Relaxed structures: Sc2SbS

Films of Sc2SbS were cut with (001) or (100) faces. Each has the bulk's composition, and bare surfaces. Indices refer to the conventional cell of the ordered crystal (Pnma). The in-plane lattice was held at the bulk's, and all atoms relaxed.

The (100) surface of Sc2SbS (Pnma), 9.9 Å film, relaxed in r2SCAN (VASP):
24
Lattice="4.0002 0 0 0 13.231 0 0 0 21.8878" pbc="T T F"
Sb 1 1.684 6.517
S 3 5.409 6.484
Sc 1 10.236 7.097
Sc 1 6.414 7.579
Sc 3 13.209 7.745
Sc 3 3.286 7.874
Sb 3 8.562 8.47
S 1 11.892 8.838
Sb 1 4.653 9.833
S 3 1.355 9.88
Sc 1 9.843 10.376
Sc 1 0.065 10.943
Sc 3 6.68 10.945
Sc 3 3.228 11.512
S 1 7.97 12.008
Sb 3 11.268 12.055
S 3 5.276 13.05
Sb 1 1.946 13.417
Sc 1 9.902 14.014
Sc 1 6.594 14.142
Sc 3 13.03 14.309
Sc 3 3.621 14.79
Sb 3 8.3 15.37
S 1 12.025 15.404

The (100) surface of Sc2SbS (Pnma), 9.9 Å film, relaxed in PBEsol (VASP):
24
Lattice="3.9405 0 0 0 13.0705 0 0 0 21.8878" pbc="T T F"
S 2.955 5.337 6.535
Sb 0.985 1.665 6.565
Sc 0.985 10.14 7.119
Sc 0.985 6.341 7.634
Sc 2.955 13.038 7.817
Sc 2.955 3.266 7.953
Sb 2.955 8.468 8.477
S 0.985 11.738 8.878
S 2.955 1.349 9.878
Sb 0.985 4.58 9.863
Sc 0.985 9.687 10.359
Sc 2.955 6.605 10.933
Sc 0.985 0.069 10.955
Sc 2.955 3.152 11.529
S 0.985 7.884 12.01
Sb 2.955 11.115 12.025
S 2.955 5.203 13.009
Sb 0.985 1.933 13.411
Sc 0.985 9.801 13.934
Sc 0.985 6.502 14.071
Sc 2.955 12.876 14.254
Sc 2.955 3.605 14.768
Sb 2.955 8.201 15.323
S 0.985 11.872 15.353
